Relaxed structures: Tl2CS3

In Tl2CS3, a fraction x of the S atoms was replaced by Se. Every composition used one cell of 12 atoms with 6 of these sites, and the atoms and the lattice relaxed.

Tl2CS3 (C2/c), relaxed in r2SCAN (VASP):
{"group": "C2/c", "cell": {"a": 11.024, "b": 6.796, "c": 9.314, "beta": 118.45}, "sites": [["C", "4e", 0, 0.0623, 0.75], ["S", "4e", 0, 0.315, 0.75], ["S", "8f", 0.1194, 0.0653, 0.4158], ["Tl", "8f", 0.155, 0.3, 0.1303]]}

Tl2CS3 (C2/c), relaxed in PBEsol (GPAW):
{"group": "C2/c", "cell": {"a": 10.792, "b": 6.519, "c": 9.107, "beta": 117.99}, "sites": [["C", "4e", 0, 0.0596, 0.75], ["S", "4e", 0, 0.3235, 0.75], ["S", "8f", 0.1205, 0.0745, 0.4191], ["Tl", "8f", 0.1564, 0.3054, 0.1297]]}

Tl4C2SeS5 (C2), relaxed in PBEsol (GPAW):
{"group": "C2", "cell": {"a": 10.774, "b": 6.579, "c": 9.213, "beta": 117.75}, "sites": [["C", "2a", 0, 0.9487, 0], ["C", "2b", 0, 0.0607, 0.5], ["S", "2b", 0, 0.3224, 0.5], ["S", "4c", 0.1194, 0.9275, 0.667], ["S", "4c", 0.1206, 0.0769, 0.1669], ["Se", "2a", 0, 0.6608, 0], ["Tl", "4c", 0.1568, 0.6991, 0.3824], ["Tl", "4c", 0.1599, 0.3001, 0.877]]}

Tl2CSe2S (Cc), relaxed in PBEsol (GPAW):
{"group": "Cc", "cell": {"a": 10.989, "b": 6.554, "c": 9.367, "beta": 117.32}, "sites": [["C", "4a", 0.4969, 0.4485, 0.2458], ["S", "4a", 0.3825, 0.4217, 0.5834], ["Se", "4a", 0.1245, 0.0934, 0.4249], ["Se", "4a", 0.4993, 0.1617, 0.2495], ["Tl", "4a", 0.1596, 0.3051, 0.1263], ["Tl", "4a", 0.3371, 0.1985, 0.8701]]}

Tl4C2Se5S (P1), relaxed in PBEsol (GPAW):
12
Lattice="5.5254 -3.2743 0.1142 5.5362 3.2911 0.1422 -4.4588 0.028 8.2491" pbc="T T T"
S 9.389 0.527 0.905
Tl 6.72 -1.232 1.198
Se 4.39 1.082 2.223
C 4.394 2.96 2.16
Tl 2.082 -1.254 3.113
Se -0.534 0.629 3.511
Se 7.145 -0.574 4.967
Tl 4.526 1.319 5.36
C 2.192 -2.902 6.309
Se 2.207 -1.034 6.28
Tl -0.138 1.319 7.312
Se -2.758 -0.571 7.696

Tl2CSe3 (C2/c), relaxed in PBEsol (GPAW):
{"group": "C2/c", "cell": {"a": 11.149, "b": 6.566, "c": 9.38, "beta": 116.76}, "sites": [["C", "4e", 0, 0.0535, 0.75], ["Se", "4e", 0, 0.3377, 0.75], ["Se", "8f", 0.1224, 0.0918, 0.4261], ["Tl", "8f", 0.1605, 0.309, 0.1275]]}
